Crystal record: CoFe2Al (Fm-3m)

This crystal was built from MnFe2Al (I4/mmm; itself made from Ni2MnGa by substitution) by replacing Mn by Co.

Method
Structure relaxed by LDA in the program VASP. Relaxed separately: the machine-learned potential PET-OMat-S.

Computing times, on virtual CPUs of a shared server
Method | k-points | One run
LDA (VASP) | 11×11×11 | 21 min on 8 CPUs
PET-OMat-S | n/a | under 1 s on 1 CPU
One run is the wall time to compute the 8-atom cell from scratch, at fixed geometry with those k-points, plus any analysis of its bands, orbitals and charges, which differs between methods.

Bulk CoFe2Al was computed with one antiparallel order, which can lower its symmetry. At its relaxed geometry under LDA, the parallel order ends within 15 meV per magnetic atom, so the true order is left open.

Structure
{"space_group": "Fm-3m (No. 225)", "abc_angstrom": [5.581, 5.581, 5.581], "angles": [90, 90, 90], "sites": [["Al", "4a", 0, 0, 0], ["Co", "4b", 0, 0, 0.5], ["Fe", "8c", 0.25, 0.25, 0.25]]}

Properties
Formation energy (eV/atom): PET-OMat-S gives −0.150
Volume per atom (Å³): PET-OMat-S gives 11.72

Stability
At 0 K, PET-OMat-S finds almost no stiffness against one strain.